Relaxed structures: PbCl2

Films of PbCl2 with (010) faces were cut to different thicknesses. Each has the bulk's composition, and bare surfaces. The in-plane lattice was held at the bulk's, and all atoms relaxed.

The (010) surface of PbCl2 (Pnma), 4.5 Å film, relaxed in PBEsol (VASP):
12
Lattice="9.0631 0 0 0 7.5416 0 0 0 15.2422" pbc="T T F"
Cl 5.31 2.917 6.141
Cl 8.284 6.688 6.141
Cl 1.436 3.29 6.434
Cl 3.096 7.061 6.434
Pb 7.947 1.808 7.336
Pb 5.647 5.579 7.336
Pb 3.416 1.962 7.906
Pb 1.116 5.733 7.906
Cl 5.968 0.481 8.808
Cl 7.627 4.251 8.808
Cl 0.779 0.853 9.101
Cl 3.753 4.624 9.101

The (010) surface of PbCl2 (Pnma), 6.7 Å film, relaxed in PBEsol (VASP):
18
Lattice="9.0631 0 0 0 7.5416 0 0 0 17.4843" pbc="T T F"
Cl 6.153 3.598 5.242
Cl 7.441 7.369 5.242
Pb 7.817 1.988 6.784
Cl 1.469 3.031 6.78
Pb 5.778 5.759 6.784
Cl 3.063 6.802 6.78
Cl 0.234 0.253 8.742
Cl 5.922 0.779 8.742
Pb 2.834 1.376 8.742
Cl 4.298 4.024 8.742
Cl 7.673 4.55 8.742
Pb 1.697 5.147 8.742
Pb 7.817 1.988 10.701
Cl 1.469 3.031 10.704
Pb 5.778 5.759 10.701
Cl 3.063 6.802 10.704
Cl 6.153 3.598 12.242
Cl 7.441 7.369 12.242

The (010) surface of PbCl2 (Pnma), 9.0 Å film, relaxed in PBEsol (VASP):
24
Lattice="9.0631 0 0 0 7.5416 0 0 0 19.7265" pbc="T T F"
Cl 5.179 2.966 5.951
Cl 8.416 6.737 5.951
Cl 1.535 3.564 6.454
Cl 2.997 7.335 6.454
Pb 7.98 1.974 6.858
Pb 5.615 5.745 6.858
Pb 3.488 2.167 7.963
Pb 1.044 5.938 7.963
Cl 6.129 0.507 8.406
Cl 7.466 4.277 8.406
Cl 0.598 1.202 8.836
Cl 3.934 4.972 8.836
Cl 5.129 2.569 10.891
Cl 8.466 6.34 10.891
Cl 1.598 3.264 11.32
Cl 2.934 7.035 11.32
Pb 8.019 1.604 11.763
Pb 5.575 5.374 11.763
Pb 3.448 1.797 12.869
Pb 1.084 5.568 12.869
Cl 6.066 0.207 13.273
Cl 7.528 3.978 13.273
Cl 0.648 0.805 13.776
Cl 3.884 4.576 13.776
